Relaxed structures: Ag2CO3

Films of Ag2CO3 with (001) faces were cut to different thicknesses. Each has the bulk's composition, and bare surfaces. The in-plane lattice was held at the bulk's, and all atoms relaxed.

The (001) surface of Ag2CO3 (P21/m), 4.9 Å film, relaxed in r2SCAN (VASP):
12
Lattice="3.1732 0 0 0 9.6584 0 0 0 16.9904" pbc="T T F"
O 1.708 6.146 6.802
O 1.708 8.342 6.802
C 1.987 7.244 7.377
Ag 2.07 0.629 7.476
Ag 2.07 4.201 7.476
O 2.851 2.415 8.373
O 2.525 7.244 8.618
Ag 0.132 5.458 9.515
Ag 0.132 9.03 9.515
C 0.216 2.415 9.614
O 0.494 1.316 10.188
O 0.494 3.513 10.188

The (001) surface of Ag2CO3 (P21/m), 9.8 Å film, relaxed in r2SCAN (VASP):
24
Lattice="3.1732 0 0 0 9.6584 0 0 0 21.9071" pbc="T T F"
O 1.594 6.14 6.585
O 1.594 8.348 6.585
C 1.472 7.244 7.211
Ag 1.92 0.502 7.535
Ag 1.92 4.327 7.535
O 2.343 2.415 8.428
O 1.233 7.244 8.524
Ag 0.294 5.56 9.582
Ag 0.294 8.928 9.582
C 2.686 2.415 9.703
O 2.839 1.3 10.317
O 2.839 3.529 10.317
O 2.052 6.129 11.59
O 2.052 8.359 11.59
C 2.205 7.244 12.204
Ag 1.423 0.731 12.325
Ag 1.423 4.099 12.325
O 0.484 2.415 13.383
O 2.547 7.244 13.479
Ag 2.971 5.331 14.372
Ag 2.971 9.156 14.372
C 0.245 2.415 14.696
O 0.123 1.311 15.322
O 0.123 3.518 15.322

The (001) surface of Ag2CO3 (P21/m), 14.8 Å film, relaxed in r2SCAN (VASP):
36
Lattice="3.1732 0 0 0 9.6584 0 0 0 26.8237" pbc="T T F"
O 1.755 6.137 6.522
O 1.755 8.351 6.522
C 1.584 7.244 7.135
Ag 2.022 0.519 7.499
Ag 2.022 4.311 7.499
O 1.25 7.244 8.425
O 2.474 2.415 8.465
Ag 0.362 5.55 9.492
Ag 0.362 8.938 9.492
C 2.882 2.415 9.722
O 3.069 1.301 10.332
O 3.069 3.528 10.332
O 1.921 6.133 11.428
O 1.921 8.354 11.428
C 2.144 7.244 12.038
Ag 1.517 0.635 12.353
Ag 1.517 4.194 12.353
O 2.624 7.244 13.248
O 1.782 2.415 13.576
Ag 2.888 5.464 14.471
Ag 2.888 9.023 14.471
C 2.262 2.415 14.785
O 2.484 1.304 15.395
O 2.484 3.525 15.395
O 1.336 6.13 16.491
O 1.336 8.358 16.491
C 1.523 7.244 17.102
Ag 0.87 0.721 17.332
Ag 0.87 4.108 17.332
O 3.155 2.415 18.399
O 1.931 7.244 18.359
Ag 2.383 5.348 19.325
Ag 2.383 9.14 19.325
C 2.821 2.415 19.689
O 2.65 1.308 20.302
O 2.65 3.522 20.302
